Crystal record: WMo2ReS8 (Imm2)

The starting structure is that of MoS2 (P6_3/mmc), with 1/4 of the Mo replaced by W and 1/4 of the Mo replaced by Re in one ordered arrangement.

How was it computed?
VASP relaxed the cell in PBE+D3(BJ), with PBE PAW potentials (S, Mo_sv, W_sv, Re), a 450 eV cutoff, Gaussian smearing of 0.1 eV.

Computing times, on virtual CPUs of a shared server
Method | k-points | One run
PBE+D3(BJ) (VASP) | 11×11×11 | 3.3 min on 12 CPUs
One run is the wall time to compute the 12-atom cell from scratch, at fixed geometry with those k-points, plus any analysis of its bands, orbitals and charges, which differs between methods.

The density of states is a broadened average over interpolated bands, and can be 20% or more from the value at the Fermi level itself. The formation energy's elemental references include the S8 molecule.

Where are the atoms?
data_WMo2ReS8
_symmetry_space_group_name_H-M 'Imm2'
_symmetry_Int_Tables_number 44
_cell_length_a 3.14
_cell_length_b 24.105
_cell_length_c 5.445
_cell_angle_alpha 90
_cell_angle_beta 90
_cell_angle_gamma 90
loop_
_atom_site_label
_atom_site_fract_x
_atom_site_fract_y
_atom_site_fract_z
S1 0 0.1849 0.666
S2 0 0.0635 0.3347
S3 0 0.3151 0.6668
S4 0 0.4326 0.3324
Mo1 0 0.2501 0.3332
W1 0 0 0.6826
Re1 0.5 0 0.1512

What does the calculation predict?
Property | PBE+D3(BJ)
Formation energy (eV/atom) | −0.836
Volume per atom (Å³) | 17.17
Density of states within 0.4 eV of E_F (states/eV per atom) | 0.24

It has no band gap in PBE+D3(BJ), and the states at the Fermi level are mainly Re d and S p.